B6Sb5P (P31m)

This crystal was modelled from BP (P63mc) by replacing 83.3% of the P by Sb in an ordered pattern.

How was it computed?
The geometry is from r2SCAN (500 eV cutoff) under symmetry constraints. Single-point runs followed with the hybrid HSE06. Values from PBEsol follow a separate relaxation.

Computing times, on virtual CPUs of a shared AMD EPYC server
Method | k-points | One run
r2SCAN | 5×6×6 | 73 s on 1 CPU
PBEsol | 5×6×6 | 42 s on 1 CPU
r2SCAN+D3(BJ) | 5×6×6 | 33 s on 1 CPU
HSE06 | 3×3×3 | 81 s on 1 CPU
One run is the wall time to compute the 12-atom cell from scratch, at fixed geometry with those k-points, plus any analysis of its bands, orbitals and charges, which differs between methods. Semilocal runs correct the energies, forces and stresses of HSE06 for a coarse k-mesh, and a single run's time leaves them out.

Spin-orbit coupling is left out of the properties listed below, though the crystal holds Sb. The formation energy's elemental references include orthorhombic P. The hardness isn't simulated, but is estimated as 0.151 times the shear modulus, by Teter's empirical rule. In tests on known covalent crystals, that was typically within 20% of the measured hardness, and at times 50% off. It leaves out the hardening of real samples by alloying, dopants and other defects. The HSE06 k-mesh is coarse, which can put its gap about 0.05 eV off.

Where are the atoms?
Trigonal, P31m (No. 157), with a = 6.251 Å, c = 5.963 Å
B 3c (0, 0.2984, 0.009), 2b (1/3, 2/3, 0.507), 1a (0, 0, 0.459)
Sb 3c (0, 0.3238, 0.625), 2b (1/3, 2/3, 0.128)
P 1a (0, 0, 0.124)

What is known of its stability?
At 0 K, r2SCAN finds no imaginary vibration at the zone centre. In r2SCAN it is unstable against its elements.

What does the calculation predict?
Property | r2SCAN | HSE06 | PBEsol
Band gap (eV) | 0.94 | 1.34 | 0.70
Formation energy (eV/atom) | 0.219 | n/a | 0.259
Volume per atom (Å³) | 16.81 | n/a | 16.55
Bulk modulus (GPa) | n/a | n/a | 115
Vickers hardness estimate (GPa) | n/a | n/a | 14.7

In r2SCAN the gap is indirect; the valence edge is mainly B p and Sb p.